Relaxed structures: ZnGeP2

One point defect at a time was put into ZnGeP2: Zn-on-P antisite; Ge vacancy; P-on-Ge antisite. The perfect cell has 32 atoms. Its lattice was held, and the atoms relaxed.

A neutral Zn-on-P antisite in ZnGeP2 (I-42d), 32-atom cell, relaxed in PBE (GPAW):
32
Lattice="5.5043 5.5043 0 -5.5043 5.5043 0 0 -5.5043 10.8548" pbc="T T T"
Zn 0.013 0.076 0.049
P -1.29 4.168 1.281
P 1.467 6.856 1.311
P 1.469 1.41 1.367
P 4.164 4.153 1.396
Zn -0.083 8.031 2.586
Zn 0.026 2.766 2.682
Ge -2.709 5.443 2.667
Ge 2.771 5.505 2.742
P -1.343 1.365 4.057
Zn -4.128 4.041 4.071
P 1.376 4.155 4.071
P -1.409 6.869 4.085
Ge -0.019 5.505 5.4
Ge -0.043 -0.061 5.474
Zn 2.726 2.766 5.459
Zn -2.669 2.526 5.555
P -1.412 4.153 6.745
P -4.219 1.352 6.831
P 1.284 1.41 6.774
P -1.462 -1.336 6.86
Zn 2.739 0.076 8.092
Ge -0.022 2.795 8.145
Ge -0.039 -2.703 8.152
Zn -2.811 0.022 8.234
P 1.427 -1.368 9.435
P -1.376 1.429 9.498
P 4.128 1.406 9.498
P 1.325 4.136 9.561
Ge -2.713 -2.703 10.844
Zn 0.059 0.022 10.762
Ge 2.774 -2.709 10.851

A neutral Ge vacancy in ZnGeP2 (I-42d), 32-atom cell, relaxed in PBE (GPAW):
{"group": "I-4", "cell": {"a": 7.784, "c": 21.71}, "sites": [["Ge", "2b", 0, 0, 0.5], ["Ge", "2c", 0, 0.5, 0.25], ["Ge", "2d", 0, 0.5, 0.75], ["Ge", "8g", 0.2413, 0.2522, 0.1224], ["P", "8g", 0.0006, 0.7618, 0.0583], ["P", "8g", 0.0011, 0.2515, 0.3131], ["P", "8g", 0.0027, 0.249, 0.5628], ["P", "8g", 0.0039, 0.7493, 0.813], ["Zn", "4e", 0, 0, 0.2501], ["Zn", "4f", 0, 0.5, 0.0014], ["Zn", "8g", 0.2454, 0.753, 0.1232]]}
